Crystal record: Cs2PbMgBr6 (Fm-3m)

Cs2PbMgBr6 was built from Cs2CaMgBr6 (Fm-3m) by replacing Ca by Pb.

Method
Structure relaxed by HSE06 in the program VASP. Also run on that structure: r2SCAN+D3(BJ) (GPAW). Relaxed separately: r2SCAN (VASP) and the machine-learned potential PET-OMat-S.

Computing times, on virtual CPUs of a shared Intel Xeon server
Method | k-points | One run
HSE06 (VASP) | 3×3×3 | not given
r2SCAN (VASP) | 4×4×4 | not given
r2SCAN+D3(BJ) (GPAW) | 4×4×4 | 7.9 min on 2 CPUs
MGGAC (VASP) | 4×4×4 | not given
revPBE0 (VASP) | 2×2×2 | not given
HSE06+BSE (VASP) | 4×4×4 | not given
PET-OMat-S | n/a | under 1 s on 1 CPU
One run is the wall time to compute the 10-atom cell from scratch, at fixed geometry with those k-points, plus any analysis of its bands, orbitals and charges, which differs between methods. Semilocal runs correct the energies, forces and stresses of HSE06 (VASP) for a coarse k-mesh, and a single run's time leaves them out. The time of a method with +BSE in its name includes its semilocal bands and screening, but not the run whose gap it borrows.

Spin-orbit coupling is left out of the properties listed below, though the crystal holds Pb. The formation energy's elemental references include the Br2 molecule.

Properties
Property | Method and value
Band gap (eV) | HSE06 gives 3.84, r2SCAN gives 3.52, r2SCAN+D3(BJ) gives 3.50
Formation energy (eV/atom) | HSE06 gives −1.634, r2SCAN gives −1.791, PET-OMat-S gives −1.598
Volume per atom (Å³) | HSE06 gives 36.50, r2SCAN gives 36.06, PET-OMat-S gives 37.39
Bulk modulus (GPa) | PET-OMat-S gives 21
Harmonic-mean electron mass (m_e) | r2SCAN gives 0.363
Harmonic-mean hole mass (m_e) | r2SCAN gives 1.31

In HSE06 the gap is indirect. Excitons were added by the Bethe-Salpeter equation (HSE06+BSE, in VASP), on PBEsol bands moved rigidly to the gap of HSE06. In tests, such excitons' binding energies lay up to 35% above those of published calculations. The ions are held still. In a polar crystal their screening weakens the real binding, at times severalfold if it is well under 1 eV. The equation's k-mesh and limited bands can put its refractive index 5% off, or 10% near the absorption edge. HSE06's gap is often 1 to 3 eV too narrow in a wide-gap crystal, and about 1 eV in a thin film, which puts the excitons too low by as much, and an index up to 15% too high. In HSE06+BSE, the lowest direct exciton's binding energy is 0.59 eV and the mean refractive index at 589 nm is 2.19. The binding energy counts from the smallest direct gap, and that exciton is dark or weak.

Stability
At 0 K, PBEsol in the program VASP finds a vibration that is very soft or unstable.

Structure
The crystal is cubic (Fm-3m). Its primitive cell in POSCAR format:
Cs2PbMgBr6
1.0
0 5.6721 5.6721
5.6721 0 5.6721
5.6721 5.6721 0
Mg Pb Br Cs
1 1 6 2
Direct
0.5 0.5 0.5
0 0 0
0.7363 0.2637 0.2637
0.2637 0.7363 0.7363
0.2637 0.7363 0.2637
0.7363 0.2637 0.7363
0.2637 0.2637 0.7363
0.7363 0.7363 0.2637
0.25 0.25 0.25
0.75 0.75 0.75

Mg has 6 Br at 2.68 Å; Pb has 6 Br at 2.99 Å.